Relaxed structures: GaAl2B2N5

The amount of Mg in GaAl2B2N5 was varied, by putting it in place of one Al atom (site 1 of 2) in cells of 40 and 20 atoms. In each cell the atoms and the lattice relaxed.

Mg substituting for Al (site 1 of 2) in GaAl2B2N5 (Cm), 12.5% Mg, relaxed in PBEsol (VASP):
40
Lattice="-1.1505 5.7195 4.0539 1.1489 5.7204 -4.0557 -7.5286 -1.4289 0.0657" pbc="T T T"
Ga 1.134 5.719 -4.042
N -0.623 5.717 -3.261
B -3.527 4.283 -3.169
N -4.983 4.23 -2.692
B -0.907 4.297 -2.418
B -0.948 7.151 -2.394
N -2.44 4.298 -1.973
N -2.486 7.147 -1.995
Al -5.517 2.874 -1.557
Mg -5.582 5.722 -1.524
N 0.152 4.296 -1.261
N -0.003 7.15 -1.203
Al -2.785 2.875 -0.791
Al -2.811 5.724 -0.787
Al -2.78 8.565 -0.791
N -4.495 -0.006 -0.001
N -4.485 2.898 -0.002
Ga -0.026 2.863 0.007
Ga -0.036 5.715 0.02
N -4.481 8.541 0.001
Ga -0.034 8.583 0.021
N -4.451 5.719 0.104
N -1.778 2.866 0.795
N -1.779 5.707 0.805
N -1.783 8.589 0.805
B -4.696 1.447 0.883
B -4.662 4.327 0.908
B -4.664 7.116 0.908
N -6.151 1.489 1.353
N -6.159 4.297 1.437
N -6.161 7.142 1.439
B -2.055 4.291 1.645
B -2.059 7.15 1.647
N -3.577 4.28 2.114
N -3.581 7.157 2.111
Al -6.661 2.847 2.497
Al -6.68 5.718 2.507
N -0.99 4.283 2.8
N -1.003 7.147 2.8
Al -3.935 5.718 3.27

Mg substituting for Al (site 1 of 2) in GaAl2B2N5 (Cm), 25% Mg, spin-polarized, relaxed in PBEsol (VASP):
20
Lattice="1.162 -2.8416 -4.0847 1.1628 2.8427 -4.0852 6.4186 -1.4206 4.0105" pbc="T T T"
Al 3.197 -1.423 -5.708
N 4.23 -1.424 -4.152
Ga 8.705 -1.415 -4.134
N 6.946 -1.413 -3.343
B 4.043 0.045 -3.261
N 2.577 -2.909 -2.788
N 2.557 0.066 -2.802
B 6.677 -2.844 -2.503
B 6.617 0.004 -2.48
N 5.086 -0.001 -2.057
N 5.151 -2.839 -2.035
Mg 1.961 -1.418 -1.587
N 7.752 -2.843 -1.343
N 7.575 0.002 -1.297
Al 4.782 -1.418 -0.865
Al 4.78 1.42 -0.86
Ga 7.536 -1.425 -0.056
N 3.145 -1.417 0
N 5.792 -1.427 0.746
B 2.903 -0.04 0.825
